Relaxed structures: TaNiAl2

A uniaxial stress strained TaNiAl2 along [001]. Positive strain is tensile. The atoms and the rest of the lattice relaxed, so that the only stress is the imposed one.

TaNiAl2 (I-4m2), -1.5% uniaxial strain along [001], relaxed in PBE (Quantum ESPRESSO):
{"group": "I-4m2", "cell": {"a": 3.826, "c": 8.045}, "sites": [["Al", "2b", 0, 0, 0.5], ["Al", "2c", 0, 0.5, 0.25], ["Ni", "2d", 0, 0.5, 0.75], ["Ta", "2a", 0, 0, 0]]}

TaNiAl2 (I-4m2), -3% uniaxial strain along [001], relaxed in PBE (Quantum ESPRESSO):
{"group": "I-4m2", "cell": {"a": 3.847, "c": 7.922}, "sites": [["Al", "2b", 0, 0, 0.5], ["Al", "2c", 0, 0.5, 0.25], ["Ni", "2d", 0, 0.5, 0.75], ["Ta", "2a", 0, 0, 0]]}

TaNiAl2 (I-4m2), -4.5% uniaxial strain along [001], relaxed in PBE (Quantum ESPRESSO):
{"group": "I-4m2", "cell": {"a": 3.87, "c": 7.8}, "sites": [["Al", "2b", 0, 0, 0.5], ["Al", "2c", 0, 0.5, 0.25], ["Ni", "2d", 0, 0.5, 0.75], ["Ta", "2a", 0, 0, 0]]}

TaNiAl2 (I-4m2), -4.5% uniaxial strain along [001], other dimensions held, relaxed in PBE (Quantum ESPRESSO):
{"group": "I-4m2", "cell": {"a": 3.808, "c": 7.8}, "sites": [["Al", "2b", 0, 0, 0.5], ["Al", "2c", 0, 0.5, 0.25], ["Ni", "2d", 0, 0.5, 0.75], ["Ta", "2a", 0, 0, 0]]}
